Computed properties of Ti2WC2 (R3m)

The starting structure is that of Ta2VC2 (R-3m), with Ta replaced by equal parts of Ti and W and V replaced by Ti in one ordered arrangement.

r2SCAN: meta-GGA DFT (our DFT code), gave the structure
PBEsol: plane-wave DFT (our DFT code), relaxed for itself
PET-OMat-S: machine-learned potential, relaxed for itself
HSE06: hybrid DFT (our DFT code), relaxed for itself

Computing times, on virtual CPUs of a shared AMD EPYC server
Method | k-points | One run
r2SCAN (our DFT code) | 14×14×14 | 1.7 min on 1 CPU
r2SCAN (VASP) | 14×14×14 | not given
PBEsol (our DFT code) | 14×14×14 | 58 s on 1 CPU
MS-PBEl (VASP) | 14×14×14 | not given
r2SCAN+SOC (our DFT code) | 14×14×14 | 5.4 min on 4 CPUs
HSE06 (our DFT code) | 13×13×13 | 55 s on 12 CPUs
HISS (our DFT code) | 13×13×13 | 66 s on 12 CPUs
PET-OMat-S | n/a | under 1 s on 1 CPU
One run is the wall time to compute the 5-atom cell from scratch, at fixed geometry with those k-points, plus any analysis of its bands, orbitals and charges, which differs between methods.

The formation energy's elemental references include diamond-cubic C. HSE06 tends to make a metal's bands too wide and its moments too large, so a GGA is often nearer to measurement. The density of states is a broadened average over interpolated bands, and can be 20% or more from the value at the Fermi level itself.

Property | r2SCAN | PBEsol | PET-OMat-S | HSE06
Formation energy (eV/atom) | −0.762 | −0.695 | −0.653 | −0.762
Bulk modulus (GPa) | n/a | 253 | 227 | 267
Density of states within 0.4 eV of E_F (states/eV per atom) | 0.27 | 0.36 | n/a | 0.18
Shear modulus (GPa) | n/a | 143 | 129 | 140

At 0 K, PBEsol finds no imaginary vibration at the zone centre.

The crystal is trigonal (R3m). Its primitive cell in extended XYZ format, in Å:
5
Lattice="-3.0332 0 0 -1.5166 2.6268 0 1.5166 -0.8756 -7.2742" pbc="T T T"
C -1.517 0.876 -1.276
C -1.517 0.876 -5.978
Ti 0 0 -0.007
Ti 0 0 -4.834
W -3.033 1.751 -2.454